Relaxed structures: HgSbP

In HgSbP, one Sb atom in 9 was replaced by S, Ge or Bi. All runs used one cell of 27 atoms, in which the atoms and the lattice relaxed.

HgSbP (P3m1), relaxed in PBEsol (our DFT code):
{"group": "P3m1", "cell": {"a": 3.832, "c": 5.441}, "sites": [["Hg", "1a", 0, 0, 0.9921], ["P", "1c", "2/3", "1/3", 0.6629], ["Sb", "1b", "1/3", "2/3", 0.3925]]}

HgSbP (P3m1), relaxed in r2SCAN (VASP):
{"group": "P3m1", "cell": {"a": 3.858, "c": 5.893}, "sites": [["Hg", "1a", 0, 0, 0.9981], ["P", "1c", "2/3", "1/3", 0.6444], ["Sb", "1b", "1/3", "2/3", 0.405]]}

HgSbP (P3m1), relaxed in MS0 (VASP):
{"group": "P3m1", "cell": {"a": 3.862, "c": 5.497}, "sites": [["Hg", "1a", 0, 0, 0.0007], ["P", "1c", "2/3", "1/3", 0.655], ["Sb", "1b", "1/3", "2/3", 0.3919]]}

S substituting for Sb in HgSbP (P3m1), 1 in 9, relaxed in PBEsol (our DFT code):
{"group": "R3m", "cell": {"a": 11.341, "c": 16.431}, "sites": [["Hg", "9b", 0.105, 0.2101, 0.2224], ["Hg", "9b", 0.1056, 0.5528, 0.2281], ["Hg", "9b", 0.1089, 0.5545, 0.5573], ["P", "9b", 0.209, 0.1045, 0.0011], ["P", "9b", 0.2194, 0.1097, 0.3344], ["P", "9b", 0.2222, 0.4443, 0.3366], ["S", "3a", 0, 0, 0.0725], ["Sb", "3a", 0, 0, 0.4269], ["Sb", "3a", 0, 0, 0.757], ["Sb", "18c", 0.0021, 0.3303, 0.0936]]}

S substituting for Sb in HgSbP (P3m1), 1 in 9, relaxed in MS0 (VASP):
{"group": "R3m", "cell": {"a": 11.41, "c": 16.764}, "sites": [["Hg", "9b", 0.106, 0.2121, 0.5555], ["Hg", "9b", 0.1089, 0.5545, 0.8874], ["Hg", "9b", 0.1102, 0.2203, 0.8917], ["P", "9b", 0.2056, 0.1028, 0.3366], ["P", "9b", 0.2201, 0.1101, 0.006], ["P", "9b", 0.2202, 0.1101, 0.6708], ["S", "3a", 0, 0, 0.3957], ["Sb", "3a", 0, 0, 0.0908], ["Sb", "3a", 0, 0, 0.7568], ["Sb", "18c", 0.0022, 0.3385, 0.095]]}

Ge substituting for Sb in HgSbP (P3m1), 1 in 9, relaxed in PBEsol (our DFT code):
{"group": "R3m", "cell": {"a": 11.468, "c": 16.251}, "sites": [["Ge", "3a", 0, 0, 0.4182], ["Hg", "9b", 0.1046, 0.2091, 0.5539], ["Hg", "9b", 0.1063, 0.5531, 0.5596], ["Hg", "9b", 0.1102, 0.2204, 0.2255], ["P", "9b", 0.2138, 0.1069, 0.3389], ["P", "9b", 0.2208, 0.1104, 0.6692], ["P", "9b", 0.2218, 0.4436, 0.6666], ["Sb", "3a", 0, 0, 0.0876], ["Sb", "3a", 0, 0, 0.7598], ["Sb", "18c", 0, 0.3324, 0.4251]]}

Ge substituting for Sb in HgSbP (P3m1), 1 in 9, relaxed in r2SCAN (VASP) (doubtful: it relaxed to a cell whose proportions differ from the given one's by over 8%):
{"group": "R3m", "cell": {"a": 11.524, "c": 17.879}, "sites": [["Ge", "3a", 0, 0, 0.4131], ["Hg", "9b", 0.1032, 0.2063, 0.5509], ["Hg", "9b", 0.1059, 0.5529, 0.5574], ["Hg", "9b", 0.1103, 0.2205, 0.2238], ["P", "9b", 0.2141, 0.1071, 0.3449], ["P", "9b", 0.2207, 0.1104, 0.6769], ["P", "9b", 0.2216, 0.4432, 0.6737], ["Sb", "3a", 0, 0, 0.0832], ["Sb", "3a", 0, 0, 0.7564], ["Sb", "18c", 0.0015, 0.3344, 0.087]]}

Ge substituting for Sb in HgSbP (P3m1), 1 in 9, relaxed in MS0 (VASP):
{"group": "R3m", "cell": {"a": 11.561, "c": 16.425}, "sites": [["Ge", "3a", 0, 0, 0.083], ["Hg", "9b", 0.1034, 0.2069, 0.2173], ["Hg", "9b", 0.1081, 0.554, 0.2231], ["Hg", "9b", 0.1103, 0.2206, 0.8896], ["P", "9b", 0.214, 0.107, 0.0074], ["P", "9b", 0.2206, 0.1103, 0.3387], ["P", "9b", 0.2217, 0.1109, 0.6703], ["Sb", "3a", 0, 0, 0.4264], ["Sb", "3a", 0, 0, 0.7554], ["Sb", "18c", 0.0014, 0.3346, 0.7589]]}

Bi substituting for Sb in HgSbP (P3m1), 1 in 9, relaxed in PBEsol (our DFT code):
{"group": "R3m", "cell": {"a": 11.531, "c": 16.344}, "sites": [["Bi", "3a", 0, 0, 0.427], ["Hg", "9b", 0.1063, 0.5532, 0.2269], ["Hg", "9b", 0.1099, 0.5549, 0.8917], ["Hg", "9b", 0.1109, 0.2218, 0.8906], ["P", "9b", 0.2189, 0.4377, 0.9987], ["P", "9b", 0.2215, 0.1107, 0.0019], ["P", "9b", 0.2219, 0.4437, 0.3352], ["Sb", "3a", 0, 0, 0.0932], ["Sb", "3a", 0, 0, 0.7595], ["Sb", "18c", 0.0002, 0.3328, 0.0905]]}

Bi substituting for Sb in HgSbP (P3m1), 1 in 9, relaxed in r2SCAN (VASP):
{"group": "R3m", "cell": {"a": 11.627, "c": 17.677}, "sites": [["Bi", "3a", 0, 0, 0.4225], ["Hg", "9b", 0.1086, 0.5543, 0.2246], ["Hg", "9b", 0.1089, 0.5545, 0.5548], ["Hg", "9b", 0.111, 0.222, 0.2232], ["P", "9b", 0.2184, 0.4367, 0.0047], ["P", "9b", 0.2219, 0.4438, 0.6745], ["P", "9b", 0.2222, 0.4444, 0.3423], ["Sb", "3a", 0, 0, 0.0877], ["Sb", "3a", 0, 0, 0.7565], ["Sb", "18c", 0.0005, 0.3326, 0.0864]]}

Bi substituting for Sb in HgSbP (P3m1), 1 in 9, relaxed in MS0 (VASP):
{"group": "R3m", "cell": {"a": 11.637, "c": 16.548}, "sites": [["Bi", "3a", 0, 0, 0.4271], ["Hg", "9b", 0.1063, 0.5531, 0.2239], ["Hg", "9b", 0.1091, 0.5546, 0.5542], ["Hg", "9b", 0.11, 0.555, 0.8887], ["P", "9b", 0.218, 0.4361, 0.0012], ["P", "9b", 0.2218, 0.4437, 0.3386], ["P", "9b", 0.2219, 0.4438, 0.6717], ["Sb", "3a", 0, 0, 0.0933], ["Sb", "3a", 0, 0, 0.761], ["Sb", "18c", 0.0004, 0.3341, 0.7569]]}
